Relaxed structures: InGaS2

Films of InGaS2 with (100) faces were cut to different thicknesses. Each has the bulk's composition, and bare surfaces. Indices refer to the conventional cell of the ordered crystal (Pmn21). The in-plane lattice was held at the bulk's, and all atoms relaxed.

The (100) surface of InGaS2 (Pmn21), 5.7 Å film, relaxed in PBEsol (VASP) (doubtful):
12
Lattice="4.4464 0 0 0 10.1605 0 0 0 16.7724" pbc="T T F"
S 2.891 1.75 6.208
S 3.691 8.682 6.409
In 3.367 6.343 6.705
Ga 3.578 3.703 6.801
In 1.807 0.989 8.386
S 0.822 3.466 8.386
S 1.253 6.66 8.386
Ga 0.431 8.893 8.386
Ga 3.578 3.703 9.972
In 3.367 6.343 10.067
S 3.691 8.682 10.364
S 2.891 1.75 10.564

The (100) surface of InGaS2 (Pmn21), 7.5 Å film, relaxed in PBEsol (VASP) (doubtful):
16
Lattice="4.4464 0 0 0 10.1605 0 0 0 18.6586" pbc="T T F"
S 3.368 8.575 6.223
S 3.272 1.764 6.32
In 3.163 6.327 7.065
Ga 3.403 3.765 7.282
In 1.203 1.118 7.719
Ga 0.324 8.834 7.975
S 1.03 3.55 8.517
S 1.047 6.709 8.48
S 3.416 8.63 10.142
S 3.4 1.628 10.179
Ga 4.123 3.754 10.684
In 3.243 6.198 10.94
Ga 1.044 8.845 11.376
In 1.283 1.247 11.594
S 1.174 6.844 12.338
S 1.078 3.495 12.436
